Monoclinic ZrSi3Ge4 from first principles

This crystal was built from SnSi3Ge4 (Pm; itself made from Ge by substitution) by replacing Sn by Zr.

VASP relaxed the cell in PBE, with PBE PAW potentials (Si, Ge_d, Zr_sv), a 500 eV cutoff, Gaussian smearing of 0.1 eV. A copy was also relaxed with the machine-learned potential PET-MAD-S 1.6.

Computing times, on virtual CPUs of a shared server
Method | k-points | One run
PBE (VASP) | 6×9×6 | 3.4 min on 2 CPUs
PET-MAD-S 1.6 | n/a | under 1 s on 1 CPU
One run is the wall time to compute the 8-atom cell from scratch, at fixed geometry with those k-points, plus any analysis of its bands, orbitals and charges, which differs between methods.

An atom moved by 1.7 Å as the cell relaxed, so its bonds may not be those that it was built with. The cell's proportions changed by 26% as it relaxed. The density of states is a broadened average over interpolated bands, and can be 20% or more from the value at the Fermi level itself.

The crystal is monoclinic (Pm). Its primitive cell in fractional coordinates:
a, b, c = 6.398, 3.863, 6.434 Å; α, β, γ = 90°, 96.29°, 90°
Si 0.1597 0.5 0.9744
Si 0.5185 0.5 0.0929
Si 0.6563 0 0.9597
Ge 0.9274 0 0.7274
Ge 0.0183 0 0.1781
Ge 0.4464 0 0.6016
Ge 0.653 0.5 0.4565
Zr 0.1204 0.5 0.5094

Property | Method and value
Formation energy (eV/atom) | PBE gives 0.030, PET-MAD-S 1.6 gives 0.053
Volume per atom (Å³) | PBE gives 19.76, PET-MAD-S 1.6 gives 19.43
Bulk modulus (GPa) | PET-MAD-S 1.6 gives 85
Density of states at E_F (states/eV per atom) | PBE gives 0.30

It has no band gap in PBE, and the states at the Fermi level are mainly Zr d and Ge p. The tight-binding model GFN1-xTB has no result, as it failed a test of convergence.

At 0 K, PET-MAD-S 1.6 finds no imaginary vibration in a supercell of 64 atoms. In PBE it is unstable against its elements.